Relaxed structures: YbRh2

One point defect at a time was put into YbRh2: Rh vacancy; Yb vacancy; Rh-on-Yb antisite. The perfect cell has 24 atoms. Its lattice was held, and the atoms relaxed.

A neutral Rh vacancy in YbRh2 (Fd-3m), 24-atom cell, spin-polarized, relaxed in PBEsol:
{"group": "R-3m", "cell": {"a": 10.476, "c": 12.831}, "sites": [["Rh", "9d", 0, 0.5, 0.5], ["Rh", "18f", 0, 0.2497, 0], ["Rh", "18h", 0.082, 0.164, 0.6683], ["Yb", "6c", 0, 0, 0.1242], ["Yb", "18h", 0.0005, 0.5003, 0.1245]]}

A neutral Yb vacancy in YbRh2 (Fd-3m), 24-atom cell, spin-polarized, relaxed in PBEsol:
{"group": "P-43m", "cell": {"a": 7.408}, "sites": [["Rh", "4e", 0.1235, 0.1235, 0.8765], ["Rh", "12i", 0.1198, 0.3711, 0.6289], ["Yb", "3d", 0, 0, 0.5], ["Yb", "4e", 0.2737, 0.2737, 0.2737]]}

A neutral Rh-on-Yb antisite in YbRh2 (Fd-3m), 24-atom cell, spin-polarized, relaxed in PBEsol:
{"group": "P-43m", "cell": {"a": 7.408}, "sites": [["Rh", "1b", 0.5, 0.5, 0.5], ["Rh", "4e", 0.1241, 0.1241, 0.8759], ["Rh", "12i", 0.131, 0.3774, 0.6226], ["Yb", "3d", 0, 0, 0.5], ["Yb", "4e", 0.2605, 0.2605, 0.2605]]}
